Crystal record: Zr4SiGe (Imma)

Zr4SiGe was derived from Zr2Ge (P4/nmm) by replacing 50% of the Ge by Sn in an ordered pattern, then replacing Sn by Si.

How was it computed?
r2SCAN: meta-GGA DFT, gave the structure
HSE06: hybrid DFT, relaxed for itself
PBEsol: plane-wave DFT, relaxed for itself
PET-OMat-S: machine-learned potential, relaxed for itself

Computing times, on virtual CPUs of a shared Intel Xeon server
Method | k-points | One run
r2SCAN | 6×6×6 | 2.2 min on 1 CPU
PBEsol | 6×6×6 | 1.7 min on 1 CPU
HSE06 | 6×6×6 | 2.1 min on 8 CPUs
PET-OMat-S | n/a | under 1 s on 1 CPU
One run is the wall time to compute the 12-atom cell from scratch, at fixed geometry with those k-points, plus any analysis of its bands, orbitals and charges, which differs between methods.

HSE06 tends to make a metal's bands too wide and its moments too large, so a GGA is often nearer to measurement. The density of states is a broadened average over interpolated bands, and can be 20% or more from the value at the Fermi level itself.

What does the calculation predict?
Property | r2SCAN | HSE06 | PBEsol | PET-OMat-S
Formation energy (eV/atom) | −0.725 | −0.734 | −0.737 | −0.666
Volume per atom (Å³) | 19.90 | 19.75 | 19.29 | 20.00
Bulk modulus (GPa) | n/a | n/a | 126 | 111
Density of states within 0.4 eV of E_F (states/eV per atom) | 0.69 | 0.58 | 0.70 | n/a
Shear modulus (GPa) | n/a | n/a | 60 | 42
Debye temperature from elasticity (K) | n/a | n/a | 371 | 314
Highest phonon at Γ (cm⁻¹) | 323 | n/a | 329 | 310

It has no band gap in r2SCAN, and the states at the Fermi level are mainly Zr d. It has none in HSE06 either.

What is known of its stability?
At 0 K, r2SCAN finds no imaginary vibration at the zone centre.

Where are the atoms?
data_Zr4SiGe
_symmetry_space_group_name_H-M 'Imma'
_symmetry_Int_Tables_number 74
_cell_length_a 5.575
_cell_length_b 5.576
_cell_length_c 15.369
_cell_angle_alpha 90
_cell_angle_beta 90
_cell_angle_gamma 90
loop_
_atom_site_label
_atom_site_fract_x
_atom_site_fract_y
_atom_site_fract_z
Si1 0 0.25 0.6133
Ge1 0 0.25 0.1124
Zr1 0.25 0.0014 0.75
Zr2 0 0.25 0.4319
Zr3 0 0.75 0.0699